AuCuGa2Te4 (I-42m)

This crystal was built from AuCuIn2Te4 (I-42m) by replacing In by Ga.

We optimised the atoms and lattice with plane-wave r2SCAN in our DFT code, keeping the symmetry. For comparison we relaxed it with the hybrid HSE06 (our DFT code) and PBEsol (our DFT code).

Computing times, on virtual CPUs of a shared AMD EPYC server
Method | k-points | One run
r2SCAN (our DFT code) | 5×5×5 | 60 s on 1 CPU
r2SCAN (VASP) | 5×5×5 | not given
PBEsol (our DFT code) | 5×5×5 | 29 s on 1 CPU
r2SCAN+SOC (our DFT code) | 5×5×5 | 58 s on 2 CPUs
v2-sregTM (VASP) | 5×5×5 | not given
HSE06 (our DFT code) | 3×3×3 | 86 s on 1 CPU
HISS (our DFT code) | 3×3×3 | 80 s on 1 CPU
One run is the wall time to compute the 8-atom cell from scratch, at fixed geometry with those k-points, plus any analysis of its bands, orbitals and charges, which differs between methods. Semilocal runs correct the energies, forces and stresses of HSE06 (our DFT code) and HISS (our DFT code) for a coarse k-mesh, and a single run's time leaves them out.

Spin-orbit coupling is left out of the properties listed below, though the crystal holds Te. The HSE06 k-mesh is coarse, which can put its gap about 0.1 eV off.

The crystal is tetragonal (I-42m). Its primitive cell in JSON:
{"lattice_angstrom": [[-3.0547, 3.0547, 6.1506], [3.0547, -3.0547, 6.1506], [3.0547, 3.0547, -6.1506]], "species": ["Cu", "Ga", "Ga", "Te", "Te", "Te", "Te", "Au"], "fractional": [[0.0, 0.0, 0.0], [0.25, 0.75, 0.5], [0.75, 0.25, 0.5], [0.8835, 0.3614, 0.0], [0.6386, 0.6386, 0.5221], [0.3614, 0.8835, 0.0], [0.1165, 0.1165, 0.4779], [0.5, 0.5, 0.0]]}

At 0 K, r2SCAN finds no imaginary vibration at the zone centre, though the machine-learned potential PET-OMAD-S+D3(BJ) finds a vibration that is very soft or unstable.

Property | r2SCAN | HSE06 | PBEsol
Band gap (eV) | 0.00 | 0.35 | 0.00
Formation energy (eV/atom) | −0.291 | −0.359 | −0.194
Volume per atom (Å³) | 28.70 | 28.76 | 28.14
Bulk modulus (GPa) | n/a | n/a | 55
Harmonic-mean electron mass (m_e) | n/a | 0.046 | n/a
Harmonic-mean hole mass (m_e) | n/a | 0.11 | n/a

It has no band gap in r2SCAN. The hybrid HISS in our DFT code disagrees on the band gap, giving 0.70 eV.